Crystal record: Mg4SnSiO8 (C2/m)

This crystal was derived from Cd2SnO4 (Imma) by replacing 50% of the Sn by Si in an ordered pattern, then replacing Cd by Mg.

Method
PBEsol: plane-wave DFT (VASP), gave the structure
SevenNet-0: machine-learned potential, relaxed for itself

Computing times, on virtual CPUs of a shared server
Method | k-points | One run
PBEsol (VASP) | 7×7×7 | 3.4 min on 4 CPUs
SevenNet-0 | n/a | under 1 s on 1 CPU
One run is the wall time to compute the 14-atom cell from scratch, at fixed geometry with those k-points, plus any analysis of its bands, orbitals and charges, which differs between methods.

Properties
Property | PBEsol | SevenNet-0
Band gap (eV) | 3.06 | n/a
Formation energy (eV/atom) | −2.570 | −2.475
Volume per atom (Å³) | 10.64 | 10.97
Bulk modulus (GPa) | n/a | 143
Harmonic-mean electron mass (m_e) | 0.334 | n/a

In PBEsol the gap is nearly direct; the valence edge is mainly O p.

Stability
At 0 K, SevenNet-0 finds no imaginary vibration at the zone centre.

Structure
data_Mg4SnSiO8
_symmetry_space_group_name_H-M 'C2/m'
_symmetry_Int_Tables_number 12
_cell_length_a 10.318
_cell_length_b 5.917
_cell_length_c 5.978
_cell_angle_alpha 90
_cell_angle_beta 125.24
_cell_angle_gamma 90
loop_
_atom_site_label
_atom_site_fract_x
_atom_site_fract_y
_atom_site_fract_z
O1 0.4989 0.2224 0.225
O2 0.2635 0 0.2396
O3 0.7124 0 0.205
Mg1 0.1391 0 0.3841
Mg2 0.25 0.25 0
Si1 0 0.5 0
Sn1 0 0.5 0.5

Si has 6 O at 1.79 to 1.89 Å; Sn has 6 O at 2.00 to 2.10 Å.